Relaxed structures: IrGe2

In IrGe2, every Ge atom was replaced by Si, Ga, Sn or Pb. Each began in the structure of IrGe2, and the atoms and the lattice relaxed within its symmetry.

IrGe2 (C2/m), unstable to distortion according to a learned potential, relaxed in PBEsol (VASP):
{"group": "C2/m", "cell": {"a": 8.592, "b": 3.552, "c": 7.419, "beta": 120.48}, "sites": [["Ge", "4i", 0.0938, 0.5, 0.8874], ["Ge", "4i", 0.1565, 0, 0.5483], ["Ir", "4i", 0.1541, 0, 0.201]]}

IrSi2 (C2/m), unstable to distortion according to a learned potential, relaxed in PBEsol (VASP):
{"group": "C2/m", "cell": {"a": 8.246, "b": 3.457, "c": 7.171, "beta": 120.42}, "sites": [["Ir", "4i", 0.1582, 0, 0.2028], ["Si", "4i", 0.0965, 0.5, 0.8943], ["Si", "4i", 0.1546, 0, 0.5433]]}

IrGa2 (C2/m), relaxed in PBEsol (VASP):
{"group": "C2/m", "cell": {"a": 9.161, "b": 3.009, "c": 7.305, "beta": 114.88}, "sites": [["Ga", "4i", 0.1047, 0.5, 0.8786], ["Ga", "4i", 0.1476, 0, 0.5511], ["Ir", "4i", 0.143, 0, 0.1912]]}

IrSn2 (C2/m), relaxed in r2SCAN (VASP):
{"group": "C2/m", "cell": {"a": 9.42, "b": 3.93, "c": 7.817, "beta": 120.52}, "sites": [["Ir", "4i", 0.1506, 0, 0.1922], ["Sn", "4i", 0.0937, 0.5, 0.8892], ["Sn", "4i", 0.1664, 0, 0.5637]]}

IrSn2 (C2/m), relaxed in PBEsol (VASP):
{"group": "C2/m", "cell": {"a": 9.412, "b": 3.896, "c": 7.764, "beta": 120.65}, "sites": [["Ir", "4i", 0.1491, 0, 0.191], ["Sn", "4i", 0.0931, 0.5, 0.8864], ["Sn", "4i", 0.1656, 0, 0.5635]]}

IrPb2 (C2/m), unstable to distortion according to a learned potential, relaxed in PBEsol (VASP):
{"group": "C2/m", "cell": {"a": 10.068, "b": 3.988, "c": 7.991, "beta": 121.33}, "sites": [["Ir", "4i", 0.1392, 0, 0.1836], ["Pb", "4i", 0.0912, 0.5, 0.8809], ["Pb", "4i", 0.1687, 0, 0.5709]]}

IrSi2 (C2/m), held on the lattice of IrGe2, relaxed in r2SCAN (VASP):
{"group": "C2/m", "cell": {"a": 8.583, "b": 3.577, "c": 7.448, "beta": 120.36}, "sites": [["Ir", "4i", 0.1591, 0, 0.2045], ["Si", "4i", 0.0978, 0.5, 0.9027], ["Si", "4i", 0.1569, 0, 0.545]]}

IrSi2 (C2/m), held on the lattice of IrGe2, relaxed in PBEsol (VASP):
{"group": "C2/m", "cell": {"a": 8.592, "b": 3.552, "c": 7.419, "beta": 120.48}, "sites": [["Ir", "4i", 0.158, 0, 0.2037], ["Si", "4i", 0.0967, 0.5, 0.8982], ["Si", "4i", 0.1563, 0, 0.5451]]}
